Relaxed structures: GeBi4Te7

In GeBi4Te7, every Bi atom was replaced by Sc, Ga or Sb. Each began in the structure of GeBi4Te7, and the atoms and the lattice relaxed within its symmetry.

GeGa4Te7 (P-3m1), unstable to distortion according to a learned potential, relaxed in rev-vdW-DF2 (Quantum ESPRESSO) (doubtful):
{"group": "P-3m1", "cell": {"a": 4.133, "c": 21.593}, "sites": [["Ga", "2d", "1/3", "2/3", 0.5834], ["Ga", "2d", "1/3", "2/3", 0.8344], ["Ge", "1a", 0, 0, 0], ["Te", "1b", 0, 0, 0.5], ["Te", "2c", 0, 0, 0.2307], ["Te", "2d", "1/3", "2/3", 0.0785], ["Te", "2d", "1/3", "2/3", 0.3502]]}
